Relaxed structures: RbNaZn2P2

In RbNaZn2P2, every Rb atom was replaced by K or Cs. Each began in the structure of RbNaZn2P2, and the atoms and the lattice relaxed within its symmetry.

RbNaZn2P2 (P4mm), relaxed in HSE06 (our DFT code):
{"group": "P4mm", "cell": {"a": 4.12, "c": 8.171}, "sites": [["Na", "1b", 0.5, 0.5, 0.3456], ["P", "1a", 0, 0, 0.4342], ["P", "1b", 0.5, 0.5, 0.7865], ["Rb", "1a", 0, 0, 0.991], ["Zn", "2c", 0, 0.5, 0.6197]]}

RbNaZn2P2 (P4mm), relaxed in LDA (VASP):
{"group": "P4mm", "cell": {"a": 4.015, "c": 7.885}, "sites": [["Na", "1b", 0.5, 0.5, 0.3381], ["P", "1a", 0, 0, 0.4316], ["P", "1b", 0.5, 0.5, 0.7929], ["Rb", "1a", 0, 0, 0.9929], ["Zn", "2c", 0, 0.5, 0.6205]]}

RbNaZn2P2 (P4mm), relaxed in r2SCAN+D3(BJ) (GPAW):
{"group": "P4mm", "cell": {"a": 4.066, "c": 7.992}, "sites": [["Na", "1b", 0.5, 0.5, 0.3388], ["P", "1a", 0, 0, 0.4324], ["P", "1b", 0.5, 0.5, 0.7895], ["Rb", "1a", 0, 0, 0.9954], ["Zn", "2c", 0, 0.5, 0.6203]]}

RbNaZn2P2 (P4mm), relaxed in B3PW91 (VASP):
{"group": "P4mm", "cell": {"a": 4.128, "c": 8.211}, "sites": [["Na", "1b", 0.5, 0.5, 0.3456], ["P", "1a", 0, 0, 0.4349], ["P", "1b", 0.5, 0.5, 0.7859], ["Rb", "1a", 0, 0, 0.9905], ["Zn", "2c", 0, 0.5, 0.6198]]}

KNaZn2P2 (P4mm), relaxed in LDA (VASP):
{"group": "P4mm", "cell": {"a": 4.012, "c": 7.333}, "sites": [["K", "1a", 0, 0, 0.9911], ["Na", "1b", 0.5, 0.5, 0.309], ["P", "1a", 0, 0, 0.4279], ["P", "1b", 0.5, 0.5, 0.8159], ["Zn", "2c", 0, 0.5, 0.6263]]}

KNaZn2P2 (P4mm), relaxed in r2SCAN+D3(BJ) (GPAW):
{"group": "P4mm", "cell": {"a": 4.061, "c": 7.385}, "sites": [["K", "1a", 0, 0, 0.993], ["Na", "1b", 0.5, 0.5, 0.3069], ["P", "1a", 0, 0, 0.429], ["P", "1b", 0.5, 0.5, 0.8146], ["Zn", "2c", 0, 0.5, 0.6265]]}

KNaZn2P2 (P4mm), relaxed in B3PW91 (VASP):
{"group": "P4mm", "cell": {"a": 4.12, "c": 7.648}, "sites": [["K", "1a", 0, 0, 0.9911], ["Na", "1b", 0.5, 0.5, 0.319], ["P", "1a", 0, 0, 0.4301], ["P", "1b", 0.5, 0.5, 0.8068], ["Zn", "2c", 0, 0.5, 0.6248]]}

CsNaZn2P2 (P4mm), relaxed in LDA (VASP):
{"group": "P4mm", "cell": {"a": 4.016, "c": 8.407}, "sites": [["Cs", "1a", 0, 0, 0.9932], ["Na", "1b", 0.5, 0.5, 0.3555], ["P", "1a", 0, 0, 0.4378], ["P", "1b", 0.5, 0.5, 0.7768], ["Zn", "2c", 0, 0.5, 0.6166]]}

CsNaZn2P2 (P4mm), relaxed in r2SCAN+D3(BJ) (GPAW):
{"group": "P4mm", "cell": {"a": 4.071, "c": 8.558}, "sites": [["Cs", "1a", 0, 0, 0.9961], ["Na", "1b", 0.5, 0.5, 0.3581], ["P", "1a", 0, 0, 0.4386], ["P", "1b", 0.5, 0.5, 0.7721], ["Zn", "2c", 0, 0.5, 0.6159]]}

CsNaZn2P2 (P4mm), relaxed in B3PW91 (VASP):
{"group": "P4mm", "cell": {"a": 4.139, "c": 8.757}, "sites": [["Cs", "1a", 0, 0, 0.9884], ["Na", "1b", 0.5, 0.5, 0.3628], ["P", "1a", 0, 0, 0.4422], ["P", "1b", 0.5, 0.5, 0.7706], ["Zn", "2c", 0, 0.5, 0.6163]]}

KNaZn2P2 (P4mm), held on the lattice of RbNaZn2P2, relaxed in HSE06 (our DFT code):
{"group": "P4mm", "cell": {"a": 4.12, "c": 8.172}, "sites": [["K", "1a", 0, 0, 0.9794], ["Na", "1b", 0.5, 0.5, 0.3418], ["P", "1a", 0, 0, 0.4372], ["P", "1b", 0.5, 0.5, 0.7927], ["Zn", "2c", 0, 0.5, 0.6227]]}

KNaZn2P2 (P4mm), held on the lattice of RbNaZn2P2, relaxed in PBEsol (our DFT code):
{"group": "P4mm", "cell": {"a": 4.062, "c": 8.05}, "sites": [["K", "1a", 0, 0, 0.9793], ["Na", "1b", 0.5, 0.5, 0.3368], ["P", "1a", 0, 0, 0.4373], ["P", "1b", 0.5, 0.5, 0.796], ["Zn", "2c", 0, 0.5, 0.6236]]}

KNaZn2P2 (P4mm), held on the lattice of RbNaZn2P2, relaxed in r2SCAN (our DFT code):
{"group": "P4mm", "cell": {"a": 4.096, "c": 8.161}, "sites": [["K", "1a", 0, 0, 0.9789], ["Na", "1b", 0.5, 0.5, 0.3421], ["P", "1a", 0, 0, 0.4382], ["P", "1b", 0.5, 0.5, 0.7919], ["Zn", "2c", 0, 0.5, 0.6227]]}

KNaZn2P2 (P4mm), held on the lattice of RbNaZn2P2, relaxed in LDA (VASP):
{"group": "P4mm", "cell": {"a": 4.015, "c": 7.885}, "sites": [["K", "1a", 0, 0, 0.9822], ["Na", "1b", 0.5, 0.5, 0.3337], ["P", "1a", 0, 0, 0.4343], ["P", "1b", 0.5, 0.5, 0.7993], ["Zn", "2c", 0, 0.5, 0.6235]]}

KNaZn2P2 (P4mm), held on the lattice of RbNaZn2P2, relaxed in r2SCAN+D3(BJ) (GPAW):
{"group": "P4mm", "cell": {"a": 4.066, "c": 7.993}, "sites": [["K", "1a", 0, 0, 0.9849], ["Na", "1b", 0.5, 0.5, 0.3342], ["P", "1a", 0, 0, 0.4347], ["P", "1b", 0.5, 0.5, 0.7964], ["Zn", "2c", 0, 0.5, 0.6232]]}

KNaZn2P2 (P4mm), held on the lattice of RbNaZn2P2, relaxed in B3PW91 (VASP):
{"group": "P4mm", "cell": {"a": 4.128, "c": 8.212}, "sites": [["K", "1a", 0, 0, 0.9785], ["Na", "1b", 0.5, 0.5, 0.3419], ["P", "1a", 0, 0, 0.4382], ["P", "1b", 0.5, 0.5, 0.7922], ["Zn", "2c", 0, 0.5, 0.6229]]}
